Relaxed structures: WIr

Shear strain was applied to WIr between [001] and [010]. The strain is the decrease of the right angle between them, in hundredths of a radian. Only the atoms relaxed in the strained cells.

WIr (Pmma), +1.12% shear strain between [001] and [010], relaxed in r2SCAN (VASP):
{"group": "P2_1/m", "cell": {"a": 2.774, "b": 4.46, "c": 4.836, "beta": 90.64}, "sites": [["Ir", "2e", 0.4983, 0.75, 0.6775], ["W", "2e", 0.0018, 0.25, 0.8274]]}

WIr (Pmma), +1.12% shear strain between [001] and [010], relaxed in PBEsol (VASP):
{"group": "P2_1/m", "cell": {"a": 2.761, "b": 4.441, "c": 4.812, "beta": 90.64}, "sites": [["Ir", "2e", 0.4983, 0.75, 0.6766], ["W", "2e", 0.0016, 0.25, 0.8274]]}

WIr (Pmma), +2.25% shear strain between [001] and [010], relaxed in r2SCAN (VASP):
{"group": "P2_1/m", "cell": {"a": 2.774, "b": 4.46, "c": 4.836, "beta": 91.29}, "sites": [["Ir", "2e", 0.4965, 0.75, 0.6775], ["W", "2e", 0.0036, 0.25, 0.8273]]}

WIr (Pmma), +2.25% shear strain between [001] and [010], relaxed in PBEsol (VASP):
{"group": "P2_1/m", "cell": {"a": 2.761, "b": 4.441, "c": 4.813, "beta": 91.29}, "sites": [["Ir", "2e", 0.4966, 0.75, 0.6766], ["W", "2e", 0.0033, 0.25, 0.8273]]}

WIr (Pmma), +3.38% shear strain between [001] and [010], relaxed in r2SCAN (VASP):
{"group": "P2_1/m", "cell": {"a": 2.774, "b": 4.46, "c": 4.837, "beta": 91.94}, "sites": [["Ir", "2e", 0.4946, 0.75, 0.6774], ["W", "2e", 0.0055, 0.25, 0.8272]]}

WIr (Pmma), +3.38% shear strain between [001] and [010], relaxed in PBEsol (VASP):
{"group": "P2_1/m", "cell": {"a": 2.761, "b": 4.441, "c": 4.813, "beta": 91.94}, "sites": [["Ir", "2e", 0.4948, 0.75, 0.6766], ["W", "2e", 0.005, 0.25, 0.8272]]}
